Relaxed structures: YSc2ZnN

In YSc2ZnN, every Y atom was replaced by La, Gd or Lu. Each began in the structure of YSc2ZnN, and the atoms and the lattice relaxed within its symmetry.

YSc2ZnN (P4/mmm), unstable to distortion according to a learned potential, relaxed in PBEsol+U+D3(BJ) (our DFT code):
{"group": "P4/mmm", "cell": {"a": 4.33, "c": 4.638}, "sites": [["N", "1b", 0, 0, 0.5], ["Sc", "2e", 0, 0.5, 0.5], ["Y", "1a", 0, 0, 0], ["Zn", "1c", 0.5, 0.5, 0]]}

YSc2ZnN (P4/mmm), unstable to distortion according to a learned potential, relaxed in mBEEF (VASP):
{"group": "P4/mmm", "cell": {"a": 4.458, "c": 4.721}, "sites": [["N", "1b", 0, 0, 0.5], ["Sc", "2e", 0, 0.5, 0.5], ["Y", "1a", 0, 0, 0], ["Zn", "1c", 0.5, 0.5, 0]]}

YSc2ZnN (P4/mmm), unstable to distortion according to a learned potential, relaxed in r2SCAN (our DFT code):
{"group": "P4/mmm", "cell": {"a": 4.42, "c": 4.729}, "sites": [["N", "1b", 0, 0, 0.5], ["Sc", "2e", 0, 0.5, 0.5], ["Y", "1a", 0, 0, 0], ["Zn", "1c", 0.5, 0.5, 0]]}

YSc2ZnN (P4/mmm), unstable to distortion according to a learned potential, relaxed in HISS (our DFT code):
{"group": "P4/mmm", "cell": {"a": 4.422, "c": 4.719}, "sites": [["N", "1b", 0, 0, 0.5], ["Sc", "2e", 0, 0.5, 0.5], ["Y", "1a", 0, 0, 0], ["Zn", "1c", 0.5, 0.5, 0]]}

YSc2ZnN (P4/mmm), unstable to distortion according to a learned potential, relaxed in HSE06 (our DFT code):
{"group": "P4/mmm", "cell": {"a": 4.429, "c": 4.73}, "sites": [["N", "1b", 0, 0, 0.5], ["Sc", "2e", 0, 0.5, 0.5], ["Y", "1a", 0, 0, 0], ["Zn", "1c", 0.5, 0.5, 0]]}

LaSc2ZnN (P4/mmm), unstable to distortion according to a learned potential, relaxed in PBEsol+U+D3(BJ) (our DFT code):
{"group": "P4/mmm", "cell": {"a": 4.372, "c": 4.906}, "sites": [["La", "1a", 0, 0, 0], ["N", "1b", 0, 0, 0.5], ["Sc", "2e", 0, 0.5, 0.5], ["Zn", "1c", 0.5, 0.5, 0]]}

LaSc2ZnN (P4/mmm), unstable to distortion according to a learned potential, relaxed in mBEEF (VASP):
{"group": "P4/mmm", "cell": {"a": 4.5, "c": 4.998}, "sites": [["La", "1a", 0, 0, 0], ["N", "1b", 0, 0, 0.5], ["Sc", "2e", 0, 0.5, 0.5], ["Zn", "1c", 0.5, 0.5, 0]]}

LaSc2ZnN (P4/mmm), unstable to distortion according to a learned potential, relaxed in r2SCAN (our DFT code):
{"group": "P4/mmm", "cell": {"a": 4.476, "c": 5.026}, "sites": [["La", "1a", 0, 0, 0], ["N", "1b", 0, 0, 0.5], ["Sc", "2e", 0, 0.5, 0.5], ["Zn", "1c", 0.5, 0.5, 0]]}

LaSc2ZnN (P4/mmm), unstable to distortion according to a learned potential, relaxed in HISS (our DFT code):
{"group": "P4/mmm", "cell": {"a": 4.482, "c": 5.034}, "sites": [["La", "1a", 0, 0, 0], ["N", "1b", 0, 0, 0.5], ["Sc", "2e", 0, 0.5, 0.5], ["Zn", "1c", 0.5, 0.5, 0]]}

LaSc2ZnN (P4/mmm), unstable to distortion according to a learned potential, relaxed in HSE06 (our DFT code):
{"group": "P4/mmm", "cell": {"a": 4.482, "c": 5.03}, "sites": [["La", "1a", 0, 0, 0], ["N", "1b", 0, 0, 0.5], ["Sc", "2e", 0, 0.5, 0.5], ["Zn", "1c", 0.5, 0.5, 0]]}

GdSc2ZnN (P4/mmm), spin-polarized, unstable to distortion according to a learned potential, relaxed in PBEsol+U+D3(BJ) (our DFT code):
{"group": "P4/mmm", "cell": {"a": 4.328, "c": 4.705}, "sites": [["Gd", "1a", 0, 0, 0], ["N", "1b", 0, 0, 0.5], ["Sc", "2e", 0, 0.5, 0.5], ["Zn", "1c", 0.5, 0.5, 0]]}

GdSc2ZnN (P4/mmm), spin-polarized, unstable to distortion according to a learned potential, relaxed in mBEEF (VASP):
{"group": "P4/mmm", "cell": {"a": 4.453, "c": 4.767}, "sites": [["Gd", "1a", 0, 0, 0], ["N", "1b", 0, 0, 0.5], ["Sc", "2e", 0, 0.5, 0.5], ["Zn", "1c", 0.5, 0.5, 0]]}

GdSc2ZnN (P4/mmm), spin-polarized, unstable to distortion according to a learned potential, relaxed in r2SCAN (our DFT code):
{"group": "P4/mmm", "cell": {"a": 4.423, "c": 4.787}, "sites": [["Gd", "1a", 0, 0, 0], ["N", "1b", 0, 0, 0.5], ["Sc", "2e", 0, 0.5, 0.5], ["Zn", "1c", 0.5, 0.5, 0]]}

GdSc2ZnN (P4/mmm), spin-polarized, unstable to distortion according to a learned potential, relaxed in HISS (our DFT code):
{"group": "P4/mmm", "cell": {"a": 4.432, "c": 4.796}, "sites": [["Gd", "1a", 0, 0, 0], ["N", "1b", 0, 0, 0.5], ["Sc", "2e", 0, 0.5, 0.5], ["Zn", "1c", 0.5, 0.5, 0]]}

GdSc2ZnN (P4/mmm), spin-polarized, unstable to distortion according to a learned potential, relaxed in HSE06 (our DFT code):
{"group": "P4/mmm", "cell": {"a": 4.435, "c": 4.803}, "sites": [["Gd", "1a", 0, 0, 0], ["N", "1b", 0, 0, 0.5], ["Sc", "2e", 0, 0.5, 0.5], ["Zn", "1c", 0.5, 0.5, 0]]}

LuSc2ZnN (P4/mmm), unstable to distortion according to a learned potential, relaxed in PBEsol+U+D3(BJ) (our DFT code):
{"group": "P4/mmm", "cell": {"a": 4.313, "c": 4.514}, "sites": [["Lu", "1a", 0, 0, 0], ["N", "1b", 0, 0, 0.5], ["Sc", "2e", 0, 0.5, 0.5], ["Zn", "1c", 0.5, 0.5, 0]]}

LuSc2ZnN (P4/mmm), unstable to distortion according to a learned potential, relaxed in mBEEF (VASP):
{"group": "P4/mmm", "cell": {"a": 4.436, "c": 4.584}, "sites": [["Lu", "1a", 0, 0, 0], ["N", "1b", 0, 0, 0.5], ["Sc", "2e", 0, 0.5, 0.5], ["Zn", "1c", 0.5, 0.5, 0]]}

LuSc2ZnN (P4/mmm), unstable to distortion according to a learned potential, relaxed in r2SCAN (our DFT code):
{"group": "P4/mmm", "cell": {"a": 4.399, "c": 4.594}, "sites": [["Lu", "1a", 0, 0, 0], ["N", "1b", 0, 0, 0.5], ["Sc", "2e", 0, 0.5, 0.5], ["Zn", "1c", 0.5, 0.5, 0]]}

LuSc2ZnN (P4/mmm), unstable to distortion according to a learned potential, relaxed in HISS (our DFT code):
{"group": "P4/mmm", "cell": {"a": 4.402, "c": 4.61}, "sites": [["Lu", "1a", 0, 0, 0], ["N", "1b", 0, 0, 0.5], ["Sc", "2e", 0, 0.5, 0.5], ["Zn", "1c", 0.5, 0.5, 0]]}

LuSc2ZnN (P4/mmm), unstable to distortion according to a learned potential, relaxed in HSE06 (our DFT code):
{"group": "P4/mmm", "cell": {"a": 4.411, "c": 4.624}, "sites": [["Lu", "1a", 0, 0, 0], ["N", "1b", 0, 0, 0.5], ["Sc", "2e", 0, 0.5, 0.5], ["Zn", "1c", 0.5, 0.5, 0]]}
